Relaxed structures: TiV3O8

One point defect at a time was put into TiV3O8: Ti-on-V antisite (site 1 of 2); V vacancy (site 2 of 2). The perfect cell has 24 atoms. Its lattice was held, and the atoms relaxed.

A neutral Ti-on-V antisite (site 1 of 2) in TiV3O8 (Cmmm), 24-atom cell, spin-polarized, relaxed in PBEsol (Quantum ESPRESSO):
24
Lattice="0 6.4198 0 -6.4539 0 0 3.2269 -3.2099 5.6873" pbc="T T T"
O -5.198 0 0.011
O -1.256 0 0.011
O -4.496 3.21 0.049
O -1.958 3.21 0.049
V 0 0 1.38
V -3.227 3.21 1.449
O -3.227 1.297 1.488
O 0 1.917 1.487
O 0 4.503 1.487
O -3.227 5.123 1.488
V -3.227 0 2.794
O -1.292 0 2.812
O 1.292 0 2.812
V 0 3.21 2.77
O -4.537 3.21 2.876
O -1.917 3.21 2.876
Ti 0 0 4.249
V -3.227 3.21 4.184
O 0 -1.947 4.253
O -3.227 -1.291 4.259
O -3.227 1.291 4.259
O 0 1.947 4.253
Ti -3.227 0 5.625
Ti 0 3.21 5.641

A neutral V vacancy (site 2 of 2) in TiV3O8 (Cmmm), 24-atom cell, spin-polarized, relaxed in PBEsol (Quantum ESPRESSO):
23
Lattice="0 6.4198 0 -6.4539 0 0 3.2269 -3.2099 5.6873" pbc="T T T"
O -5.183 0.021 0.089
O -1.241 0.034 0.071
Ti -3.093 0.108 0.253
O -3.263 5.022 1.336
O -3.258 1.476 1.356
V 0.239 -0.198 1.485
O -0.015 1.949 1.506
V -3.192 3.304 1.509
O 0.01 4.463 1.455
O 1.191 -0.042 2.846
O -1.205 -0.035 2.87
V -0.017 2.967 2.858
O -4.563 3.256 2.867
O -1.921 3.253 2.85
V -0.266 -0.201 4.249
O -0.016 1.953 4.213
V -3.296 3.317 4.223
O -0.044 -1.957 4.262
O -3.216 -1.391 4.377
O -3.224 1.476 4.358
Ti 3.059 0.121 5.463
O -1.307 0.019 5.629
O 1.205 0.032 5.637
